Relaxed structures: Sc4Y3N7

The amount of Ca in Sc4Y3N7 was varied, by putting it in place of one Sc atom (site 2 of 2) in cells of 42, 28 and 14 atoms. In each cell the atoms and the lattice relaxed.

Ca substituting for Sc (site 2 of 2) in Sc4Y3N7 (C2/m), 8.33% Ca, relaxed in r2SCAN:
42
Lattice="5.5031 -4.9988 0.0148 -5.5031 -4.9988 -0.0148 0.974 0 -9.9117" pbc="T T T"
Sc 2.495 -8.321 -9.259
Sc 2.466 -4.999 -9.273
Sc 2.495 -1.676 -9.259
N 3.933 -6.747 -8.625
N -1.502 -4.999 -8.605
N 3.933 -3.251 -8.625
Sc 0.021 -6.658 -7.888
Ca 5.488 -4.999 -7.87
Sc 0.021 -3.34 -7.888
N 1.483 -8.243 -7.183
N 1.43 -4.999 -7.224
N 1.483 -1.754 -7.183
Y 3.008 -6.662 -6.465
Y -2.51 -4.999 -6.483
Y 3.008 -3.336 -6.465
N -0.993 -6.66 -5.746
N -0.993 -3.338 -5.746
N 4.45 -4.999 -5.58
Y 0.492 -8.328 -4.953
Y 0.492 -4.999 -4.956
Y 0.492 -1.67 -4.953
N -3.511 -4.999 -4.213
N 1.958 -6.666 -4.128
N 1.958 -3.332 -4.128
Y -2.021 -6.665 -3.453
Y -2.021 -3.333 -3.453
Y 3.486 -4.999 -3.429
N -0.456 -8.313 -2.689
N -0.459 -4.999 -2.689
N -0.456 -1.685 -2.689
Sc 0.968 -6.669 -2.034
Sc -4.532 -4.999 -2.029
Sc 0.968 -3.328 -2.034
N -3.027 -6.661 -1.347
N 2.463 -4.999 -1.296
N -3.027 -3.336 -1.347
Sc -1.498 -8.327 -0.657
Sc -1.5 -4.999 -0.659
Sc -1.498 -1.671 -0.657
N -5.472 -4.999 -0.124
N -0.016 -6.657 -0.005
N -0.016 -3.341 -0.005

Ca substituting for Sc (site 2 of 2) in Sc4Y3N7 (C2/m), 8.33% Ca, relaxed in PBEsol:
42
Lattice="5.4605 -4.9609 0.0138 -5.4605 -4.9609 -0.0138 0.968 0 -9.8371" pbc="T T T"
Sc 2.472 -8.261 -9.188
Sc 2.445 -4.961 -9.201
Sc 2.472 -1.661 -9.188
N 3.901 -6.696 -8.558
N 3.901 -3.226 -8.558
N -1.493 -4.961 -8.538
Sc 0.011 -6.606 -7.829
Ca 5.441 -4.961 -7.812
Sc 0.011 -3.315 -7.829
N 1.416 -4.961 -7.167
N 1.467 -8.183 -7.127
N 1.467 -1.739 -7.127
Y 2.98 -6.61 -6.415
Y -2.496 -4.961 -6.43
Y 2.98 -3.312 -6.415
N -0.986 -6.609 -5.702
N -0.986 -3.313 -5.702
N 4.414 -4.961 -5.537
Y 0.49 -8.264 -4.916
Y 0.49 -4.961 -4.921
Y 0.49 -1.658 -4.916
N -3.481 -4.961 -4.18
N 1.944 -6.616 -4.094
N 1.944 -3.306 -4.094
Y -1.996 -6.615 -3.43
Y 3.466 -4.961 -3.405
Y -1.996 -3.307 -3.43
N -0.448 -8.251 -2.669
N -0.451 -4.961 -2.67
N -0.448 -1.671 -2.669
Sc 0.97 -6.618 -2.02
Sc -4.486 -4.961 -2.018
Sc 0.97 -3.303 -2.02
N -3 -6.611 -1.338
N 2.447 -4.961 -1.286
N -3 -3.311 -1.338
Sc -1.484 -8.262 -0.656
Sc -1.485 -4.961 -0.658
Sc -1.484 -1.66 -0.656
N -5.428 -4.961 -0.12
N -0.016 -6.606 -0.004
N -0.016 -3.315 -0.004

Ca substituting for Sc (site 2 of 2) in Sc4Y3N7 (C2/m), 8.33% Ca, relaxed in r2SCAN+D3(BJ):
42
Lattice="5.481 -4.9788 0.0142 -5.481 -4.9788 -0.0142 0.9709 0 -9.8742" pbc="T T T"
Sc 2.483 -8.29 -9.224
Sc 2.458 -4.979 -9.236
Sc 2.483 -1.667 -9.224
N 3.916 -6.718 -8.592
N -1.499 -4.979 -8.572
N 3.916 -3.239 -8.592
Sc 0.017 -6.632 -7.858
Sc 0.017 -3.326 -7.858
Ca 5.463 -4.979 -7.84
N 1.473 -8.211 -7.155
N 1.421 -4.979 -7.196
N 1.473 -1.746 -7.155
Y -2.503 -4.979 -6.458
Y 2.994 -6.634 -6.439
Y 2.994 -3.323 -6.439
N -0.991 -6.633 -5.723
N -0.991 -3.325 -5.723
N 4.432 -4.979 -5.561
Y 0.491 -8.294 -4.935
Y 0.492 -4.979 -4.938
Y 0.491 -1.663 -4.935
N -3.497 -4.979 -4.194
N 1.952 -6.639 -4.113
N 1.952 -3.319 -4.113
Y -2.007 -6.639 -3.442
Y 3.477 -4.979 -3.416
Y -2.007 -3.319 -3.442
N -0.451 -8.28 -2.678
N -0.454 -4.979 -2.679
N -0.451 -1.677 -2.678
Sc 0.971 -6.643 -2.026
Sc -4.507 -4.979 -2.025
Sc 0.971 -3.315 -2.026
N -3.014 -6.635 -1.342
N 2.454 -4.979 -1.292
N -3.014 -3.322 -1.342
Sc -1.488 -8.294 -0.655
Sc -1.491 -4.979 -0.658
Sc -1.488 -1.664 -0.655
N -5.45 -4.979 -0.121
N -0.018 -6.631 -0.005
N -0.018 -3.327 -0.005

Ca substituting for Sc (site 2 of 2) in Sc4Y3N7 (C2/m), 12.5% Ca, relaxed in r2SCAN:
28
Lattice="5.5155 1.6717 0.0144 0.0011 6.6829 0.0011 -0.978 -3.3401 9.9244" pbc="T T T"
Sc 1.499 5.005 0.644
Sc 1.541 1.67 0.656
N 2.943 3.28 1.284
N 2.974 6.76 1.279
Sc 4.585 1.671 2.046
Ca 4.52 5.01 2.048
N 0.506 1.592 2.742
N 0.525 5.089 2.718
Y 2.048 0.003 3.452
Y 2.024 3.338 3.45
N 3.551 1.679 4.198
N 3.493 5.004 4.327
Y -0.481 -1.669 4.966
Y -0.484 1.668 4.964
N 1 0.007 5.784
N 0.996 3.336 5.765
Y 2.513 1.673 6.485
Y 2.516 5.012 6.482
N 4.081 -0.001 7.248
N 4.084 3.346 7.246
Sc -0.005 -0.001 7.89
Sc -0.007 3.346 7.898
N 1.492 -1.683 8.591
N 1.505 1.684 8.604
Sc 3.044 0.004 9.281
Sc 3.029 3.346 9.279
N -0.957 0.012 9.813
N 4.511 -1.672 9.925

Ca substituting for Sc (site 2 of 2) in Sc4Y3N7 (C2/m), 12.5% Ca, relaxed in PBEsol:
28
Lattice="5.4728 1.659 0.0131 0.0012 6.6323 0.0012 -0.9726 -3.3146 9.8502" pbc="T T T"
Sc 1.523 1.657 0.649
Sc 1.486 4.972 0.639
N 2.919 3.252 1.277
N 2.944 6.706 1.27
Sc 4.537 1.66 2.027
Ca 4.48 4.973 2.031
N 0.495 1.581 2.724
N 0.513 5.049 2.702
Y 2.027 0.002 3.428
Y 2.003 3.313 3.425
N 3.518 1.666 4.17
N 3.462 4.967 4.294
Y -0.479 1.655 4.927
Y -0.475 4.976 4.928
N 0.991 0.007 5.743
N 0.986 3.31 5.727
Y 2.502 1.661 6.431
Y 2.503 4.974 6.434
N 4.051 -0.002 7.193
N 4.053 3.321 7.191
Sc 0.005 0.001 7.827
Sc 0.002 3.321 7.833
N 1.479 -1.67 8.526
N 1.494 1.669 8.539
Sc 3.022 0.006 9.206
Sc 3.01 3.32 9.205
N -0.953 0.011 9.741
N 4.476 4.971 9.852

Ca substituting for Sc (site 2 of 2) in Sc4Y3N7 (C2/m), 12.5% Ca, relaxed in r2SCAN+D3(BJ):
28
Lattice="5.4936 1.6652 0.0135 0.001 6.6576 0.001 -0.9754 -3.3274 9.8873" pbc="T T T"
Sc 1.492 4.987 0.643
Sc 1.528 1.664 0.654
N 2.93 3.267 1.28
N 2.959 6.733 1.275
Sc 4.559 1.665 2.037
Ca 4.498 4.991 2.04
N 0.5 1.587 2.731
N 0.518 5.068 2.708
Y 2.037 0.002 3.44
Y 2.013 3.326 3.437
N 3.535 1.673 4.182
N 3.478 4.985 4.309
Y -0.482 1.662 4.944
Y -0.477 4.995 4.947
N 0.992 3.323 5.746
N 0.997 0.007 5.763
Y 2.508 1.667 6.458
Y 2.509 4.993 6.458
N 4.067 -0.001 7.22
N 4.07 3.333 7.219
Sc 0 -0.001 7.859
Sc -0.002 3.332 7.866
N 1.486 -1.676 8.559
N 1.5 1.677 8.572
Sc 3.031 0.004 9.245
Sc 3.018 3.333 9.243
N -0.955 0.011 9.778
N 4.492 -1.666 9.888
